Relaxed structures: CuGaO2

Biaxial strain was applied to CuGaO2 in the (10-10) plane. Positive strain is tensile. The atoms and the rest of the lattice relaxed, so that the only stress is the imposed one.

CuGaO2 (R-3m), -0.5% biaxial strain in the (10-10) plane, relaxed in HSE06 (our DFT code):
{"group": "C2/m", "cell": {"a": 5.181, "b": 2.965, "c": 5.938, "beta": 106.86}, "sites": [["Cu", "2a", 0, 0, 0], ["Ga", "2d", 0, 0.5, 0.5], ["O", "4i", 0.1084, 0, 0.3248]]}

CuGaO2 (R-3m), -0.5% biaxial strain in the (10-10) plane, relaxed in PBEsol (our DFT code):
{"group": "C2/m", "cell": {"a": 5.166, "b": 2.956, "c": 5.929, "beta": 106.85}, "sites": [["Cu", "2a", 0, 0, 0], ["Ga", "2d", 0, 0.5, 0.5], ["O", "4i", 0.1079, 0, 0.3229]]}

CuGaO2 (R-3m), -0.5% biaxial strain in the (10-10) plane, relaxed in r2SCAN (our DFT code):
{"group": "C2/m", "cell": {"a": 5.157, "b": 2.951, "c": 5.94, "beta": 106.78}, "sites": [["Cu", "2a", 0, 0, 0], ["Ga", "2d", 0, 0.5, 0.5], ["O", "4i", 0.1081, 0, 0.3238]]}

CuGaO2 (R-3m), -0.5% biaxial strain in the (10-10) plane, relaxed in LDA (SIESTA):
{"group": "C2/m", "cell": {"a": 5.111, "b": 2.924, "c": 5.899, "beta": 106.71}, "sites": [["Cu", "2a", 0, 0, 0], ["Ga", "2d", 0, 0.5, 0.5], ["O", "4i", 0.108, 0, 0.3222]]}

CuGaO2 (R-3m), +0.5% biaxial strain in the (10-10) plane, relaxed in HSE06 (our DFT code):
{"group": "C2/m", "cell": {"a": 5.143, "b": 2.995, "c": 5.992, "beta": 106.68}, "sites": [["Cu", "2a", 0, 0, 0], ["Ga", "2d", 0, 0.5, 0.5], ["O", "4i", 0.1081, 0, 0.3245]]}

CuGaO2 (R-3m), +0.5% biaxial strain in the (10-10) plane, relaxed in PBEsol (our DFT code):
{"group": "C2/m", "cell": {"a": 5.125, "b": 2.985, "c": 5.982, "beta": 106.63}, "sites": [["Cu", "2a", 0, 0, 0], ["Ga", "2d", 0, 0.5, 0.5], ["O", "4i", 0.1073, 0, 0.3225]]}

CuGaO2 (R-3m), +0.5% biaxial strain in the (10-10) plane, relaxed in r2SCAN (our DFT code):
{"group": "C2/m", "cell": {"a": 5.118, "b": 2.981, "c": 5.994, "beta": 106.58}, "sites": [["Cu", "2a", 0, 0, 0], ["Ga", "2d", 0, 0.5, 0.5], ["O", "4i", 0.1077, 0, 0.3236]]}

CuGaO2 (R-3m), +0.5% biaxial strain in the (10-10) plane, relaxed in LDA (SIESTA):
{"group": "C2/m", "cell": {"a": 5.07, "b": 2.953, "c": 5.953, "beta": 106.54}, "sites": [["Cu", "2a", 0, 0, 0], ["Ga", "2d", 0, 0.5, 0.5], ["O", "4i", 0.1068, 0, 0.3217]]}

CuGaO2 (R-3m), +1% biaxial strain in the (10-10) plane, relaxed in HSE06 (our DFT code):
{"group": "C2/m", "cell": {"a": 5.124, "b": 3.01, "c": 6.019, "beta": 106.59}, "sites": [["Cu", "2a", 0, 0, 0], ["Ga", "2d", 0, 0.5, 0.5], ["O", "4i", 0.108, 0, 0.3244]]}

CuGaO2 (R-3m), +1% biaxial strain in the (10-10) plane, relaxed in PBEsol (our DFT code):
{"group": "C2/m", "cell": {"a": 5.105, "b": 3.0, "c": 6.009, "beta": 106.54}, "sites": [["Cu", "2a", 0, 0, 0], ["Ga", "2d", 0, 0.5, 0.5], ["O", "4i", 0.107, 0, 0.3223]]}

CuGaO2 (R-3m), +1% biaxial strain in the (10-10) plane, relaxed in r2SCAN (our DFT code):
{"group": "C2/m", "cell": {"a": 5.099, "b": 2.996, "c": 6.021, "beta": 106.48}, "sites": [["Cu", "2a", 0, 0, 0], ["Ga", "2d", 0, 0.5, 0.5], ["O", "4i", 0.1075, 0, 0.3235]]}

CuGaO2 (R-3m), +1% biaxial strain in the (10-10) plane, relaxed in LDA (VASP):
{"group": "C2/m", "cell": {"a": 5.056, "b": 2.972, "c": 5.96, "beta": 106.47}, "sites": [["Cu", "2a", 0, 0, 0], ["Ga", "2d", 0, 0.5, 0.5], ["O", "4i", 0.1068, 0, 0.3219]]}

CuGaO2 (R-3m), +1% biaxial strain in the (10-10) plane, other dimensions held, relaxed in HSE06 (our DFT code):
{"group": "C2/m", "cell": {"a": 5.162, "b": 3.01, "c": 6.02, "beta": 106.61}, "sites": [["Cu", "2a", 0, 0, 0], ["Ga", "2d", 0, 0.5, 0.5], ["O", "4i", 0.1084, 0, 0.3248]]}

CuGaO2 (R-3m), +1% biaxial strain in the (10-10) plane, other dimensions held, relaxed in PBEsol (our DFT code):
{"group": "C2/m", "cell": {"a": 5.145, "b": 3.0, "c": 6.01, "beta": 106.58}, "sites": [["Cu", "2a", 0, 0, 0], ["Ga", "2d", 0, 0.5, 0.5], ["O", "4i", 0.1075, 0, 0.3227]]}

CuGaO2 (R-3m), +1% biaxial strain in the (10-10) plane, other dimensions held, relaxed in r2SCAN (our DFT code):
{"group": "C2/m", "cell": {"a": 5.137, "b": 2.996, "c": 6.022, "beta": 106.52}, "sites": [["Cu", "2a", 0, 0, 0], ["Ga", "2d", 0, 0.5, 0.5], ["O", "4i", 0.108, 0, 0.3238]]}

CuGaO2 (R-3m), +1% biaxial strain in the (10-10) plane, other dimensions held, relaxed in LDA (SIESTA):
{"group": "C2/m", "cell": {"a": 5.09, "b": 2.968, "c": 5.981, "beta": 106.48}, "sites": [["Cu", "2a", 0, 0, 0], ["Ga", "2d", 0, 0.5, 0.5], ["O", "4i", 0.107, 0, 0.3219]]}
